Relaxed structures: CeTiS2

Films of CeTiS2 with (11-20) faces were cut to different thicknesses. Each has the bulk's composition, and bare surfaces. Indices refer to the conventional cell of the ordered crystal (R-3m). The in-plane lattice was held at the bulk's, and all atoms relaxed.

The (11-20) surface of CeTiS2 (R-3m), 3.7 Å film, relaxed in PBEsol (VASP):
8
Lattice="6.3338 0.0011 0 -2.2025 6.0811 0 0 0 14.8687" pbc="T T F"
S 0.824 1.691 6.317
S 3.307 4.391 6.317
Ce 3.167 0.001 6.545
Ti -1.101 3.041 7.148
Ti 0 0 7.721
Ce 2.066 3.041 8.324
S 4.409 1.35 8.552
S -0.277 4.732 8.552

The (11-20) surface of CeTiS2 (R-3m), 5.6 Å film, relaxed in PBEsol (VASP):
12
Lattice="6.3338 0.0011 0 -2.2025 6.0811 0 0 0 16.7373" pbc="T T F"
S 0.77 1.526 6.424
S 3.361 4.556 6.424
Ce 3.167 0.001 6.464
Ti -1.101 3.041 7.038
Ti 0 0 8.369
S 4.281 1.397 8.369
Ce 2.066 3.041 8.369
S -0.15 4.685 8.369
Ti -1.101 3.041 9.699
Ce 3.167 0.001 10.274
S 0.77 1.526 10.314
S 3.361 4.556 10.314

The (11-20) surface of CeTiS2 (R-3m), 7.5 Å film, relaxed in PBEsol (VASP):
16
Lattice="6.3338 0.0011 0 -2.2025 6.0811 0 0 0 18.606" pbc="T T F"
S 0.751 1.504 6.389
S 3.38 4.579 6.389
Ce 3.167 0.001 6.569
Ti -1.101 3.041 7.019
Ti 0 0 8.298
Ce 2.066 3.041 8.253
S 4.356 1.513 8.478
S -0.225 4.57 8.478
S 0.876 1.529 10.128
S 3.255 4.553 10.128
Ti -1.101 3.041 10.308
Ce 3.167 0.001 10.353
Ti 0 0 11.587
Ce 2.066 3.041 12.037
S 4.481 1.538 12.216
S -0.35 4.544 12.216
